Relaxed structures: HfSn3S8

In a sheet of HfSn3S8, a fraction x of the S atoms was replaced by Te. Every composition used one cell of 12 atoms with 8 of these sites, and the atoms and the in-plane lattice relaxed.

A sheet of HfSn3Te2S6, relaxed in r2SCAN (VASP):
12
Lattice="3.7462 0 0 0 13.1378 0 0 0 16.0944" pbc="T T F"
Te 1.873 11.058 6.038
S 0 7.499 6.559
S 0 1.168 6.715
S 1.873 4.352 6.763
Sn 0 9.803 7.829
Hf 1.873 0.083 8.14
Sn 1.873 6.586 8.054
Sn 0 3.242 8.185
S 1.873 8.846 9.331
S 0 11.997 9.332
S 1.873 2.085 9.617
Te 0 5.539 10.003

A sheet of HfSn3Te2S6, relaxed in PBEsol (VASP):
12
Lattice="3.6478 0 0 0 13.1843 0 0 0 16.0944" pbc="T T F"
Te 1.824 11.199 6.041
S 0 7.533 6.485
S 0 1.156 6.732
S 1.824 4.371 6.734
Sn 0 9.831 7.843
Sn 1.824 6.609 7.977
Hf 1.824 0.087 8.198
Sn 0 3.239 8.186
S 1.824 8.819 9.339
S 0 12.018 9.377
S 1.824 2.096 9.655
Te 0 5.555 10

A sheet of HfSn3Te4S4, relaxed in r2SCAN (VASP):
12
Lattice="3.7904 0 0 0 13.6811 0 0 0 16.2022" pbc="T T F"
Te 1.895 11.433 6.185
Te 1.895 4.544 6.291
S 0 7.957 6.694
S 0 1.125 6.81
Sn 0 10.24 7.997
Hf 1.895 0 8.101
Sn 1.895 6.841 8.101
Sn 0 3.441 8.205
S 0 12.556 9.392
S 0 5.724 9.509
Te 1.895 9.137 9.912
Te 1.895 2.248 10.017

A sheet of HfSn3Te4S4, relaxed in PBEsol (VASP):
12
Lattice="3.7392 0 0 0 13.5476 0 0 0 16.2022" pbc="T T F"
Te 1.87 11.344 6.172
Te 1.87 4.498 6.286
S 0 7.882 6.675
S 0 1.115 6.798
Sn 0 10.145 7.988
Hf 1.87 0 8.101
Sn 1.87 6.774 8.101
Sn 0 3.403 8.214
S 0 12.433 9.405
S 0 5.665 9.528
Te 1.87 9.049 9.916
Te 1.87 2.203 10.03

A sheet of HfSn3Te6S2, relaxed in r2SCAN (VASP):
12
Lattice="3.9199 0 0 0 14.0816 0 0 0 16.31" pbc="T T F"
Te 0 8.174 6.259
Te 1.96 11.831 6.253
Te 1.96 4.573 6.593
S 0 1.135 6.846
Hf 1.96 0.085 7.934
Sn 0 10.55 8.049
Sn 1.96 7.139 8.118
Sn 0 3.569 8.503
S 1.96 9.375 9.4
Te 0 12.835 9.784
Te 0 6.097 10.028
Te 1.96 2.087 10.093

A sheet of HfSn3Te6S2, relaxed in PBEsol (VASP):
12
Lattice="3.8128 0 0 0 14.0377 0 0 0 16.31" pbc="T T F"
Te 0 8.182 6.312
Te 1.906 11.769 6.262
Te 1.906 4.638 6.59
S 0 1.241 6.702
Hf 1.906 0.125 7.768
Sn 0 10.498 8.141
Sn 1.906 7.104 8.194
Sn 0 3.516 8.524
S 1.906 9.308 9.514
Te 0 12.896 9.7
Te 1.906 1.905 10.05
Te 0 6.025 10.102

A sheet of HfSn3Te8, relaxed in r2SCAN (VASP):
12
Lattice="4.0162 0 0 0 14.5242 0 0 0 16.4178" pbc="T T F"
Te 0 8.452 6.435
Te 0 1.167 6.485
Te 2.008 4.868 6.479
Te 2.008 12.2 6.459
Hf 2.008 0 8.209
Sn 0 3.642 8.249
Sn 2.008 7.262 8.209
Sn 0 10.882 8.169
Te 2.008 9.656 9.939
Te 0 13.358 9.932
Te 2.008 2.324 9.959
Te 0 6.072 9.983

A sheet of HfSn3Te8, relaxed in PBEsol (VASP):
12
Lattice="3.8588 0 0 0 14.5459 0 0 0 16.4178" pbc="T T F"
Te 0 8.483 6.389
Te 1.929 12.306 6.395
Te 0 1.215 6.484
Te 1.929 4.911 6.492
Sn 0 10.93 8.098
Hf 1.929 0 8.209
Sn 1.929 7.273 8.209
Sn 0 3.616 8.32
Te 1.929 9.635 9.926
Te 0 13.331 9.934
Te 1.929 2.24 10.023
Te 0 6.063 10.029
